Relaxed structures: SiO2

Biaxial strain was applied to SiO2 in the (100) plane. Positive strain is tensile. The atoms and the rest of the lattice relaxed, so that the only stress is the imposed one.

SiO2 (I41/amd), +1.5% biaxial strain in the (100) plane, relaxed in PBEsol (VASP):
{"group": "Imma", "cell": {"a": 3.474, "b": 3.553, "c": 8.598}, "sites": [["O", "4e", 0, 0.25, 0.4183], ["O", "4e", 0, 0.25, 0.8319], ["Si", "4e", 0, 0.25, 0.6239]]}

SiO2 (I41/amd), +3% biaxial strain in the (100) plane, relaxed in PBEsol (VASP):
{"group": "Imma", "cell": {"a": 3.446, "b": 3.606, "c": 8.725}, "sites": [["O", "4e", 0, 0.25, 0.0799], ["O", "4e", 0, 0.25, 0.6693], ["Si", "4e", 0, 0.25, 0.8773]]}

SiO2 (I41/amd), +4.5% biaxial strain in the (100) plane, relaxed in PBEsol (VASP):
{"group": "Imma", "cell": {"a": 3.418, "b": 3.658, "c": 8.852}, "sites": [["O", "4e", 0, 0.25, 0.0782], ["O", "4e", 0, 0.25, 0.6701], ["Si", "4e", 0, 0.25, 0.8786]]}

SiO2 (I41/amd), +4.5% biaxial strain in the (100) plane, other dimensions held, relaxed in PBEsol (VASP):
{"group": "Imma", "cell": {"a": 3.501, "b": 3.658, "c": 8.852}, "sites": [["O", "4e", 0, 0.25, 0.0779], ["O", "4e", 0, 0.25, 0.671], ["Si", "4e", 0, 0.25, 0.8772]]}
